Relaxed structures: ZrIr7

A uniaxial stress strained ZrIr7 along [110]. Positive strain is tensile. The atoms and the rest of the lattice relaxed, so that the only stress is the imposed one.

ZrIr7 (Fm-3m), -2% uniaxial strain along [110], relaxed in r2SCAN (VASP):
{"group": "Immm", "cell": {"a": 5.41, "b": 5.531, "c": 7.868}, "sites": [["Ir", "2b", 0, 0.5, 0.5], ["Ir", "2c", 0, 0, 0.5], ["Ir", "2d", 0, 0.5, 0], ["Ir", "8k", 0.25, 0.25, 0.25], ["Zr", "2a", 0, 0, 0]]}

ZrIr7 (Fm-3m), -2% uniaxial strain along [110], relaxed in PBEsol (VASP):
{"group": "Immm", "cell": {"a": 5.38, "b": 5.498, "c": 7.827}, "sites": [["Ir", "2b", 0, 0.5, 0.5], ["Ir", "2c", 0, 0, 0.5], ["Ir", "2d", 0, 0.5, 0], ["Ir", "8k", 0.25, 0.25, 0.25], ["Zr", "2a", 0, 0, 0]]}

ZrIr7 (Fm-3m), -1% uniaxial strain along [110], relaxed in r2SCAN (VASP):
{"group": "Immm", "cell": {"a": 5.465, "b": 5.526, "c": 7.837}, "sites": [["Ir", "2b", 0, 0.5, 0.5], ["Ir", "2c", 0, 0, 0.5], ["Ir", "2d", 0, 0.5, 0], ["Ir", "8k", 0.25, 0.25, 0.25], ["Zr", "2a", 0, 0, 0]]}

ZrIr7 (Fm-3m), -1% uniaxial strain along [110], relaxed in PBEsol (VASP):
{"group": "Immm", "cell": {"a": 5.435, "b": 5.494, "c": 7.795}, "sites": [["Ir", "2b", 0, 0.5, 0.5], ["Ir", "2c", 0, 0, 0.5], ["Ir", "2d", 0, 0.5, 0], ["Ir", "8k", 0.25, 0.25, 0.25], ["Zr", "2a", 0, 0, 0]]}

ZrIr7 (Fm-3m), +1% uniaxial strain along [110], relaxed in r2SCAN (VASP):
{"group": "Immm", "cell": {"a": 5.515, "b": 5.576, "c": 7.778}, "sites": [["Ir", "2b", 0, 0.5, 0.5], ["Ir", "2c", 0, 0, 0.5], ["Ir", "2d", 0, 0.5, 0], ["Ir", "8k", 0.25, 0.25, 0.25], ["Zr", "2a", 0, 0, 0]]}

ZrIr7 (Fm-3m), +1% uniaxial strain along [110], relaxed in PBEsol (VASP):
{"group": "Immm", "cell": {"a": 5.485, "b": 5.545, "c": 7.733}, "sites": [["Ir", "2b", 0, 0.5, 0.5], ["Ir", "2c", 0, 0, 0.5], ["Ir", "2d", 0, 0.5, 0], ["Ir", "8k", 0.25, 0.25, 0.25], ["Zr", "2a", 0, 0, 0]]}

ZrIr7 (Fm-3m), +2% uniaxial strain along [110], relaxed in r2SCAN (VASP):
{"group": "Immm", "cell": {"a": 5.51, "b": 5.631, "c": 7.748}, "sites": [["Ir", "2b", 0, 0.5, 0.5], ["Ir", "2c", 0, 0, 0.5], ["Ir", "2d", 0, 0.5, 0], ["Ir", "8k", 0.25, 0.25, 0.25], ["Zr", "2a", 0, 0, 0]]}

ZrIr7 (Fm-3m), +2% uniaxial strain along [110], relaxed in PBEsol (VASP):
{"group": "Immm", "cell": {"a": 5.481, "b": 5.6, "c": 7.703}, "sites": [["Ir", "2b", 0, 0.5, 0.5], ["Ir", "2c", 0, 0, 0.5], ["Ir", "2d", 0, 0.5, 0], ["Ir", "8k", 0.25, 0.25, 0.25], ["Zr", "2a", 0, 0, 0]]}

ZrIr7 (Fm-3m), +2% uniaxial strain along [110], other dimensions held, relaxed in r2SCAN (VASP):
{"group": "Immm", "cell": {"a": 5.521, "b": 5.631, "c": 7.807}, "sites": [["Ir", "2b", 0, 0.5, 0.5], ["Ir", "2c", 0, 0, 0.5], ["Ir", "2d", 0, 0.5, 0], ["Ir", "8k", 0.25, 0.25, 0.25], ["Zr", "2a", 0, 0, 0]]}

ZrIr7 (Fm-3m), +2% uniaxial strain along [110], other dimensions held, relaxed in PBEsol (VASP):
{"group": "Immm", "cell": {"a": 5.49, "b": 5.6, "c": 7.764}, "sites": [["Ir", "2b", 0, 0.5, 0.5], ["Ir", "2c", 0, 0, 0.5], ["Ir", "2d", 0, 0.5, 0], ["Ir", "8k", 0.25, 0.25, 0.25], ["Zr", "2a", 0, 0, 0]]}
